Tetragonal CaNi2Sb2 from first principles

This crystal was derived from SrNi2Sb2 (I4/mmm) by replacing Sr by Ca.

How was it computed?
VASP relaxed the cell in PBEsol, with PBE PAW potentials (Ca_sv, Ni, Sb), a 520 eV cutoff, Gaussian smearing of 0.1 eV. That geometry also served for the hybrid HSE06 (VASP). A copy was also relaxed with the machine-learned potential SevenNet-0 and r2SCAN (VASP).

Computing times, on virtual CPUs of a shared Intel Xeon server
Method | k-points | One run
PBEsol (VASP) | 9×9×9 | not given
r2SCAN+SOC (VASP) | 9×9×9 | not given
r2SCAN (VASP) | 9×9×9 | not given
HSE06 (VASP) | 8×8×8 | not given
SevenNet-0 | n/a | under 1 s on 1 CPU
PBEsol+DMFT (w2dynamics) | 10×10×10 | 6.4 min on 8 CPUs
One run is the wall time to compute the 5-atom cell from scratch, at fixed geometry with those k-points, plus any analysis of its bands, orbitals and charges, which differs between methods. HSE06 (VASP) takes its exact exchange from every second k-point along each axis. DMFT's k-points and times are for primitive cells, which can have fewer atoms, and one run covers its bands and all the iterations of its loop.

A machine-learned potential finds that this structure, once disturbed, distorts and gains at least 22 meV per atom. The properties listed below are for a state with no moment on Ni. HSE06 tends to make a metal's bands too wide and its moments too large, so a GGA is often nearer to measurement. The density of states is a broadened average over interpolated bands, and can be 20% or more from the value at the Fermi level itself.

Where are the atoms?
The crystal is tetragonal (I4/mmm). Its primitive cell in extended XYZ format, in Å:
5
Lattice="0 -4.3197 0 -4.3197 0 0 2.1599 -2.1599 -5.3058" pbc="T T T"
Ni -2.16 -4.32 -2.653
Ni 0 -2.16 -2.653
Ca 0 0 0
Sb -2.16 -2.16 -1.444
Sb 0 -4.32 -3.862

What does the calculation predict?
Property | Method and value
Formation energy (eV/atom) | PBEsol gives −0.507, SevenNet-0 gives −0.490, r2SCAN gives −0.528
Volume per atom (Å³) | PBEsol gives 19.80, SevenNet-0 gives 20.48, r2SCAN gives 20.22
Density of states at E_F (states/eV per atom) | PBEsol gives 0.47, HSE06 gives 0.32, r2SCAN gives 0.46
Highest phonon at Γ (cm⁻¹) | SevenNet-0 gives 182, r2SCAN gives 223

It has no band gap in PBEsol, and the states at the Fermi level are mainly Ni d. It has none in HSE06 either. Dynamical mean-field theory (PBEsol+DMFT in w2dynamics; U = 8.5 eV and J = 0.93 eV on Ni d; a static U of 2 eV on Sb p) describes the paramagnet at 600 K. Such results depend on U and J, and some true Mott insulators stay metals. The paramagnet is a Fermi liquid. It has a mass enhancement of 1.2 and no large unscreened d moment.

What is known of its stability?
At 0 K, r2SCAN finds it unstable, with imaginary vibration at the zone centre (down to 49i cm⁻¹).